Relaxed structures: PbZn5Te6

In PbZn5Te6, every Pb atom was replaced by Sn or Hg. Each began in the structure of PbZn5Te6, and the atoms and the lattice relaxed within its symmetry.

SnZn5Te6 (P3m1), unstable to distortion according to a learned potential, relaxed in PBEsol (VASP):
{"group": "P3m1", "cell": {"a": 4.303, "c": 22.512}, "sites": [["Sn", "1b", "1/3", "2/3", 0.6702], ["Te", "1a", 0, 0, 0.1297], ["Te", "1a", 0, 0, 0.5962], ["Te", "1b", "1/3", "2/3", 0.2853], ["Te", "1b", "1/3", "2/3", 0.8173], ["Te", "1c", "2/3", "1/3", 0.4411], ["Te", "1c", "2/3", "1/3", 0.9743], ["Zn", "1a", 0, 0, 0.0116], ["Zn", "1a", 0, 0, 0.4777], ["Zn", "1b", "1/3", "2/3", 0.1672], ["Zn", "1c", "2/3", "1/3", 0.3229], ["Zn", "1c", "2/3", "1/3", 0.8565]]}
